Relaxed structures: Ta3W4Ag

Hydrostatic pressure was applied to Ta3W4Ag. The atoms and the lattice relaxed at each pressure.

Ta3W4Ag (Pm), at 5 GPa, relaxed in PBE (VASP):
{"group": "Pm", "cell": {"a": 2.743, "b": 4.619, "c": 10.557, "beta": 95.06}, "sites": [["Ag", "1b", 0.8885, 0.5, 0.6247], ["Ta", "1a", 0.741, 0, 0.2503], ["Ta", "1b", 0.1329, 0.5, 0.3744], ["Ta", "1b", 0.6235, 0.5, 0.8748], ["W", "1a", 0.0105, 0, 0.9987], ["W", "1a", 0.2439, 0, 0.7561], ["W", "1a", 0.4923, 0, 0.4986], ["W", "1b", 0.3674, 0.5, 0.1224]]}

Ta3W4Ag (Pm), at 10 GPa, relaxed in PBE (VASP):
{"group": "Pm", "cell": {"a": 2.727, "b": 4.587, "c": 10.494, "beta": 95.11}, "sites": [["Ag", "1b", 0.8881, 0.5, 0.6247], ["Ta", "1a", 0.7417, 0, 0.2504], ["Ta", "1b", 0.1321, 0.5, 0.3748], ["Ta", "1b", 0.6238, 0.5, 0.8745], ["W", "1a", 0.0099, 0, 0.9987], ["W", "1a", 0.2442, 0, 0.7554], ["W", "1a", 0.4924, 0, 0.4991], ["W", "1b", 0.3678, 0.5, 0.1224]]}

Ta3W4Ag (Pm), at 15 GPa, relaxed in PBE (VASP):
{"group": "Pm", "cell": {"a": 2.712, "b": 4.557, "c": 10.437, "beta": 95.16}, "sites": [["Ag", "1b", 0.8877, 0.5, 0.6247], ["Ta", "1a", 0.7424, 0, 0.2505], ["Ta", "1b", 0.1313, 0.5, 0.375], ["Ta", "1b", 0.6241, 0.5, 0.8743], ["W", "1a", 0.0093, 0, 0.9987], ["W", "1a", 0.2446, 0, 0.7549], ["W", "1a", 0.4925, 0, 0.4994], ["W", "1b", 0.3682, 0.5, 0.1225]]}
